Pb3Hf2O7 (I4/mmm)

Pb3Hf2O7 was modelled from Pb3Zr2S7 (I4/mmm; itself made from Ba3Zr2S7 by substitution) by replacing S by O, then replacing Zr by Hf.

VASP relaxed the cell in PBEsol, with PBE PAW potentials (O, Hf_pv, Pb_d), a 520 eV cutoff, Gaussian smearing of 0.02 eV. That geometry also served for LAK (VASP). A copy was also relaxed with the machine-learned potential SevenNet-l3i5.

Computing times, on virtual CPUs of a shared server
Method | k-points | One run
PBEsol (VASP) | 7×7×7 | 2.3 min on 2 CPUs
LAK (VASP) | 7×7×7 | 2.8 min on 4 CPUs
SevenNet-l3i5 | n/a | under 1 s on 1 CPU
One run is the wall time to compute the 12-atom cell from scratch, at fixed geometry with those k-points, plus any analysis of its bands, orbitals and charges, which differs between methods.

A machine-learned potential finds that this structure, once disturbed, distorts and gains at least 35 meV per atom. Spin-orbit coupling is left out of the properties listed below, though the crystal holds Pb.

Tetragonal, I4/mmm (No. 139), with a = 4.101 Å, c = 20.891 Å
O 8g (0, 1/2, 0.0967), 2b (0, 0, 1/2), 4e (0, 0, 0.3015)
Hf 4e (0, 0, 0.4015)
Pb 4e (0, 0, 0.1890), 2a (0, 0, 0)

Hf has 6 O at 2.05 to 2.09 Å.

Property | Method and value
Band gap (eV) | PBEsol gives 2.03, LAK gives 2.69
Formation energy (eV/atom) | PBEsol gives −2.343, SevenNet-l3i5 gives −2.267
Volume per atom (Å³) | PBEsol gives 14.64, SevenNet-l3i5 gives 15.22
Harmonic-mean electron mass (m_e) | PBEsol gives 0.388
Harmonic-mean hole mass (m_e) | PBEsol gives 0.52

In PBEsol the gap is direct; the valence edge is mainly O p and Pb s; the conduction edge is mainly Pb p.

At 0 K, SevenNet-l3i5 finds it unstable, with imaginary vibration at the zone centre (down to 97i cm⁻¹).